In4PBi2Sb (P-4m2)

In4PBi2Sb was modelled from In4PAs2Sb (P-4m2; itself made from In2PAs by substitution) by replacing As by Bi.

We optimised the atoms and lattice with plane-wave r2SCAN in our DFT code, keeping the symmetry. For comparison we relaxed it with the hybrid HSE06 (our DFT code) and PBEsol (our DFT code).

Computing times, on virtual CPUs of a shared AMD EPYC server
Method | k-points | One run
r2SCAN (our DFT code) | 6×6×2 | 68 s on 1 CPU
r2SCAN (VASP) | 6×6×2 | not given
PBEsol (our DFT code) | 6×6×2 | 34 s on 1 CPU
r2SCAN+D4 (our DFT code) | 6×6×2 | 36 s on 1 CPU
MS-B86bl (VASP) | 6×6×2 | not given
M11 (VASP) | 4×4×1 | not given
HSE06 (our DFT code) | 6×6×2 | 65 s on 4 CPUs
One run is the wall time to compute the 8-atom cell from scratch, at fixed geometry with those k-points, plus any analysis of its bands, orbitals and charges, which differs between methods.

The formation energy's elemental references include orthorhombic P. A review of the runs doubts the band gap from M11 (VASP), as the run may have ended in a false, metastable or unconverged electronic or spin state.

data_In4PBi2Sb
_symmetry_space_group_name_H-M 'P-4m2'
_symmetry_Int_Tables_number 115
_cell_length_a 4.587
_cell_length_b 4.587
_cell_length_c 13
_cell_angle_alpha 90
_cell_angle_beta 90
_cell_angle_gamma 90
loop_
_atom_site_label
_atom_site_fract_x
_atom_site_fract_y
_atom_site_fract_z
P1 0 0 0
Bi1 0.5 0.5 0.2378
In1 0.5 0 0.3721
In2 0 0.5 0.1034
Sb1 0 0 0.5

Formation energy (eV/atom): r2SCAN gives −0.139, HSE06 gives −0.117, PBEsol gives 0.009
Volume per atom (Å³): r2SCAN gives 34.19, HSE06 gives 34.04, PBEsol gives 33.64
Bulk modulus (GPa): HSE06 gives 44, PBEsol gives 43
Shear modulus (GPa): HSE06 gives 22, PBEsol gives 17
Debye temperature from elasticity (K): HSE06 gives 190, PBEsol gives 168
Highest TO phonon at Γ (cm⁻¹): r2SCAN gives 261, HSE06 gives 267, PBEsol gives 256

It has no band gap in r2SCAN. It has none in HSE06 either. M11 typically makes a semiconductor's gap 4.2 eV too wide. The hybrid M11 in the program VASP disagrees on the band gap, giving 1.51 eV. mBJ in the program VASP has no result, as it failed a test of convergence.

At 0 K, r2SCAN finds no imaginary vibration at the zone centre.